Relaxed structures: Ca2Zr3O8

In Ca2Zr3O8, every Ca atom was replaced by Mg, Zn or Cd. Each began in the structure of Ca2Zr3O8, and the atoms and the lattice relaxed within its symmetry.

Ca2Zr3O8 (C2/m), relaxed in LDA (VASP):
{"group": "C2/m", "cell": {"a": 11.093, "b": 6.448, "c": 5.362, "beta": 111.36}, "sites": [["Ca", "4i", 0.2201, 0.5, 0.15], ["O", "4i", 0.1029, 0, 0.4159], ["O", "4i", 0.1038, 0.5, 0.4286], ["O", "8j", 0.1125, 0.2184, 0.8989], ["Zr", "2a", 0, 0, 0], ["Zr", "4h", 0, 0.2635, 0.5]]}

Ca2Zr3O8 (C2/m), relaxed in mBEEF (VASP):
{"group": "C2/m", "cell": {"a": 11.412, "b": 6.523, "c": 5.43, "beta": 111.0}, "sites": [["Ca", "4i", 0.2218, 0.5, 0.1537], ["O", "4i", 0.1006, 0, 0.4113], ["O", "4i", 0.1023, 0.5, 0.434], ["O", "8j", 0.1093, 0.218, 0.895], ["Zr", "2a", 0, 0, 0], ["Zr", "4h", 0, 0.2645, 0.5]]}

Ca2Zr3O8 (C2/m), relaxed in HSE06 (our DFT code):
{"group": "C2/m", "cell": {"a": 11.307, "b": 6.495, "c": 5.415, "beta": 110.96}, "sites": [["Ca", "4i", 0.2198, 0.5, 0.1508], ["O", "4i", 0.1007, 0, 0.4118], ["O", "4i", 0.1024, 0.5, 0.4313], ["O", "8j", 0.1101, 0.2183, 0.8957], ["Zr", "2a", 0, 0, 0], ["Zr", "4h", 0, 0.2637, 0.5]]}

Ca2Zr3O8 (C2/m), relaxed in PBE0 (our DFT code):
{"group": "C2/m", "cell": {"a": 11.305, "b": 6.496, "c": 5.415, "beta": 110.98}, "sites": [["Ca", "4i", 0.2198, 0.5, 0.1508], ["O", "4i", 0.1007, 0, 0.4119], ["O", "4i", 0.1024, 0.5, 0.4313], ["O", "8j", 0.1102, 0.2183, 0.8958], ["Zr", "2a", 0, 0, 0], ["Zr", "4h", 0, 0.2637, 0.5]]}

Mg2Zr3O8 (C2/m), relaxed in HSE06 (our DFT code):
{"group": "C2/m", "cell": {"a": 9.998, "b": 6.258, "c": 5.455, "beta": 100.55}, "sites": [["Mg", "4i", 0.2022, 0.5, 0.0748], ["O", "4i", 0.1013, 0, 0.3632], ["O", "4i", 0.1017, 0.5, 0.3617], ["O", "8j", 0.1235, 0.2261, 0.863], ["Zr", "2a", 0, 0, 0], ["Zr", "4h", 0, 0.258, 0.5]]}

Mg2Zr3O8 (C2/m), relaxed in PBE0 (our DFT code):
{"group": "C2/m", "cell": {"a": 9.996, "b": 6.26, "c": 5.456, "beta": 100.55}, "sites": [["Mg", "4i", 0.2022, 0.5, 0.0747], ["O", "4i", 0.1014, 0, 0.3632], ["O", "4i", 0.1017, 0.5, 0.3617], ["O", "8j", 0.1235, 0.2261, 0.8629], ["Zr", "2a", 0, 0, 0], ["Zr", "4h", 0, 0.258, 0.5]]}

Mg2Zr3O8 (C2/m), relaxed in LDA (CP2K):
{"group": "C2/m", "cell": {"a": 9.915, "b": 6.232, "c": 5.405, "beta": 101.32}, "sites": [["Mg", "4i", 0.203, 0.5, 0.0766], ["O", "4i", 0.1018, 0.5, 0.3643], ["O", "4i", 0.1035, 0, 0.3674], ["O", "8j", 0.1232, 0.2255, 0.865], ["Zr", "2a", 0, 0, 0], ["Zr", "4h", 0, 0.2579, 0.5]]}

Zn2Zr3O8 (C2/m), unstable to distortion according to a learned potential, relaxed in HSE06 (our DFT code):
{"group": "C2/m", "cell": {"a": 9.839, "b": 6.268, "c": 5.492, "beta": 99.7}, "sites": [["O", "4i", 0.1006, 0, 0.3595], ["O", "4i", 0.1036, 0.5, 0.3617], ["O", "8j", 0.1227, 0.2298, 0.8603], ["Zn", "4i", 0.195, 0.5, 0.066], ["Zr", "2a", 0, 0, 0], ["Zr", "4h", 0, 0.257, 0.5]]}

Zn2Zr3O8 (C2/m), unstable to distortion according to a learned potential, relaxed in PBE0 (our DFT code):
{"group": "C2/m", "cell": {"a": 9.831, "b": 6.268, "c": 5.493, "beta": 99.68}, "sites": [["O", "4i", 0.1007, 0, 0.3594], ["O", "4i", 0.1036, 0.5, 0.3615], ["O", "8j", 0.1228, 0.2299, 0.8602], ["Zn", "4i", 0.1948, 0.5, 0.0656], ["Zr", "2a", 0, 0, 0], ["Zr", "4h", 0, 0.257, 0.5]]}

Zn2Zr3O8 (C2/m), unstable to distortion according to a learned potential, relaxed in LDA (CP2K):
{"group": "C2/m", "cell": {"a": 9.552, "b": 6.213, "c": 5.45, "beta": 99.31}, "sites": [["O", "4i", 0.1042, 0, 0.359], ["O", "4i", 0.1055, 0.5, 0.3586], ["O", "8j", 0.1243, 0.2313, 0.8589], ["Zn", "4i", 0.1951, 0.5, 0.0611], ["Zr", "2a", 0, 0, 0], ["Zr", "4h", 0, 0.2567, 0.5]]}

Cd2Zr3O8 (C2/m), relaxed in r2SCAN (our DFT code):
{"group": "C2/m", "cell": {"a": 10.632, "b": 6.446, "c": 5.535, "beta": 103.52}, "sites": [["Cd", "4i", 0.206, 0.5, 0.0982], ["O", "4i", 0.0965, 0, 0.3732], ["O", "4i", 0.1016, 0.5, 0.3966], ["O", "8j", 0.1136, 0.2232, 0.8684], ["Zr", "2a", 0, 0, 0], ["Zr", "4h", 0, 0.2579, 0.5]]}

Cd2Zr3O8 (C2/m), relaxed in PBEsol (our DFT code):
{"group": "C2/m", "cell": {"a": 10.543, "b": 6.416, "c": 5.521, "beta": 102.95}, "sites": [["Cd", "4i", 0.2052, 0.5, 0.0943], ["O", "4i", 0.0964, 0, 0.3709], ["O", "4i", 0.102, 0.5, 0.395], ["O", "8j", 0.1139, 0.2239, 0.8666], ["Zr", "2a", 0, 0, 0], ["Zr", "4h", 0, 0.2574, 0.5]]}

Cd2Zr3O8 (C2/m), relaxed in LDA (VASP):
{"group": "C2/m", "cell": {"a": 10.412, "b": 6.387, "c": 5.494, "beta": 103.24}, "sites": [["Cd", "4i", 0.2051, 0.5, 0.0951], ["O", "4i", 0.0973, 0, 0.3726], ["O", "4i", 0.1027, 0.5, 0.3952], ["O", "8j", 0.1143, 0.2242, 0.8675], ["Zr", "2a", 0, 0, 0], ["Zr", "4h", 0, 0.2573, 0.5]]}

Cd2Zr3O8 (C2/m), relaxed in mBEEF (VASP):
{"group": "C2/m", "cell": {"a": 10.758, "b": 6.452, "c": 5.54, "beta": 103.53}, "sites": [["Cd", "4i", 0.2062, 0.5, 0.101], ["O", "4i", 0.0945, 0, 0.3721], ["O", "4i", 0.1007, 0.5, 0.3993], ["O", "8j", 0.1123, 0.2226, 0.8679], ["Zr", "2a", 0, 0, 0], ["Zr", "4h", 0, 0.2581, 0.5]]}

Cd2Zr3O8 (C2/m), relaxed in PBE0 (our DFT code):
{"group": "C2/m", "cell": {"a": 10.656, "b": 6.428, "c": 5.526, "beta": 103.27}, "sites": [["Cd", "4i", 0.2052, 0.5, 0.0972], ["O", "4i", 0.095, 0, 0.3715], ["O", "4i", 0.1007, 0.5, 0.3962], ["O", "8j", 0.1131, 0.2227, 0.8673], ["Zr", "2a", 0, 0, 0], ["Zr", "4h", 0, 0.2577, 0.5]]}
